Relaxed structures: Hf4CN2

Films of Hf4CN2 with (100) faces were cut to different thicknesses. Each has the bulk's composition, and bare surfaces. The in-plane lattice was held at the bulk's, and all atoms relaxed.

The (100) surface of Hf4CN2 (I-4m2), 4.5 Å film, relaxed in PBEsol (Quantum ESPRESSO):
14
Lattice="9.1154 0 0 0 4.5198 0 0 0 15.2571" pbc="T T F"
C 6.807 0 6.347
N 2.287 0 6.418
Hf 4.539 0 6.522
N 0.014 2.26 6.501
Hf 0.001 0 6.626
Hf 2.162 2.26 6.634
Hf 6.979 2.26 6.567
Hf 6.719 0 8.623
Hf 4.559 2.26 8.631
Hf 2.422 0 8.69
Hf 9.097 2.26 8.735
N 4.572 0 8.756
N 6.845 2.26 8.839
C 2.249 2.26 8.91

The (100) surface of Hf4CN2 (I-4m2), 6.8 Å film, relaxed in PBEsol (Quantum ESPRESSO):
21
Lattice="9.1154 0 0 0 4.5198 0 0 0 17.5142" pbc="T T F"
N 2.292 0 6.387
C 6.796 0 6.354
N 0.006 2.26 6.432
Hf 0.005 0 6.575
Hf 4.549 0 6.624
Hf 2.15 2.26 6.605
Hf 6.972 2.26 6.612
Hf 2.31 0 8.757
N 4.573 0 8.757
Hf 6.832 0 8.757
C 2.257 2.26 8.757
Hf 4.553 2.26 8.757
N 6.862 2.26 8.757
Hf 9.112 2.26 8.757
Hf 0.005 0 10.939
Hf 4.549 0 10.891
Hf 2.15 2.26 10.909
Hf 6.972 2.26 10.903
N 2.292 0 11.127
N 0.006 2.26 11.082
C 6.796 0 11.16

The (100) surface of Hf4CN2 (I-4m2), 9.0 Å film, relaxed in PBEsol (Quantum ESPRESSO):
28
Lattice="9.1154 0 0 0 4.5198 0 0 0 19.7713" pbc="T T F"
N 2.28 0 6.413
C 6.804 0 6.352
N 0.007 2.26 6.494
Hf 0.011 0 6.627
Hf 4.549 0 6.576
Hf 2.142 2.26 6.611
Hf 6.981 2.26 6.606
N 4.565 0 8.699
Hf 4.554 2.26 8.72
N 6.839 2.26 8.743
Hf 2.346 0 8.802
Hf 6.78 0 8.77
Hf -0.001 2.26 8.82
C 2.277 2.26 8.76
N 2.281 0 11.028
Hf 4.557 0 10.951
C 6.835 0 11.012
Hf 2.222 2.26 11.001
Hf 6.903 2.26 10.97
Hf 9.112 0 11.052
N 0.007 2.26 11.073
Hf 4.569 2.26 13.144
Hf 2.424 0 13.165
Hf 6.7 0 13.161
Hf 9.107 2.26 13.195
N 4.565 0 13.277
C 2.246 2.26 13.419
N 6.838 2.26 13.358

The (100) surface of Hf4CN2 (I-4m2), 11.3 Å film, relaxed in PBEsol (Quantum ESPRESSO):
35
Lattice="9.1154 0 0 0 4.5198 0 0 0 22.0283" pbc="T T F"
N 2.287 0 6.401
C 6.798 0 6.355
N 0.007 2.26 6.465
Hf 0.002 0 6.603
Hf 4.548 0 6.589
Hf 2.15 2.26 6.594
Hf 6.97 2.26 6.6
C 2.271 2.26 8.747
Hf 4.558 2.26 8.732
Hf 2.365 0 8.787
N 4.565 0 8.764
Hf 6.765 0 8.761
N 6.847 2.26 8.761
Hf 9.111 2.26 8.78
Hf 0 0 11.014
N 2.268 0 11.014
Hf 4.57 0 11.014
C 6.845 0 11.014
N 0.001 2.26 11.014
Hf 2.182 2.26 11.014
Hf 6.934 2.26 11.014
Hf 2.365 0 13.241
Hf 9.111 2.26 13.248
N 4.565 0 13.265
Hf 6.765 0 13.267
C 2.271 2.26 13.282
Hf 4.558 2.26 13.296
N 6.847 2.26 13.267
Hf 0.002 0 15.426
Hf 4.548 0 15.44
Hf 2.15 2.26 15.434
Hf 6.97 2.26 15.428
N 2.287 0 15.627
N 0.007 2.26 15.563
C 6.798 0 15.673
